Computed properties of SrTaH7 (P21/m)

SrTaH7 was built from SrTaF7 (P21/m) by replacing F by H.

Structure relaxed by r2SCAN in the program VASP. Relaxed separately: the hybrid HSE06 (VASP).

Computing times, on virtual CPUs of a shared Intel Xeon server
Method | k-points | One run
r2SCAN (VASP) | 5×3×3 | not given
r2SCAN (GPAW) | 5×3×3 | 5.6 min on 2 CPUs
r2SCAN+rVV10 (VASP) | 5×3×3 | not given
TASK (VASP) | 5×3×3 | not given
HSE06 (VASP) | 3×2×2 | not given
r2SCAN0 (VASP) | 3×2×2 | not given
One run is the wall time to compute the 18-atom cell from scratch, at fixed geometry with those k-points, plus any analysis of its bands, orbitals and charges, which differs between methods. Semilocal runs correct the energies, forces and stresses of HSE06 (VASP) for a coarse k-mesh, and a single run's time leaves them out.

An atom moved by 1.0 Å as the cell relaxed, so its bonds may not be those that it was built with. The cell's proportions changed by 33% as it relaxed. A machine-learned potential finds that this structure, once disturbed, distorts and gains at least 54 meV per atom. The HSE06 k-mesh is coarse, which can put its gap about 0.1 eV off.

The crystal is monoclinic (P21/m). Its primitive cell in fractional coordinates:
a, b, c = 3.781, 6.887, 6.872 Å; α, β, γ = 90°, 95.6°, 90°
H 0.9458 0.75 0.8822
H 0.0542 0.25 0.1178
H 0.5541 0.75 0.5398
H 0.4459 0.25 0.4602
H 0.4758 0.75 0.0588
H 0.5242 0.25 0.9412
H 0.1283 0.606 0.6251
H 0.8717 0.394 0.3749
H 0.8717 0.106 0.3749
H 0.1283 0.894 0.6251
H 0.4206 0.0113 0.2492
H 0.5794 0.9887 0.7508
H 0.5794 0.5113 0.7508
H 0.4206 0.4887 0.2492
Sr 0.9909 0.75 0.3059
Sr 0.0091 0.25 0.6941
Ta 0.4106 0.75 0.7861
Ta 0.5894 0.25 0.2139

Property | Method and value
Band gap (eV) | r2SCAN gives 1.85, HSE06 gives 2.60
Formation energy (eV/atom) | r2SCAN gives −0.229, HSE06 gives −0.204
Volume per atom (Å³) | r2SCAN gives 9.90, HSE06 gives 9.90

In r2SCAN the gap is indirect; the conduction edge is mainly Ta d. r2SCAN0 typically makes a semiconductor's gap 0.7 eV too wide. The hybrid r2SCAN0 in the program VASP disagrees on the band gap, giving 3.49 eV. PBEsol in the program GPAW disagrees on the band gap, giving 1.09 eV.

At 0 K, the machine-learned potential PET-MAD-S 1.6 finds it unstable, with imaginary vibration at the zone centre (down to 413i cm⁻¹).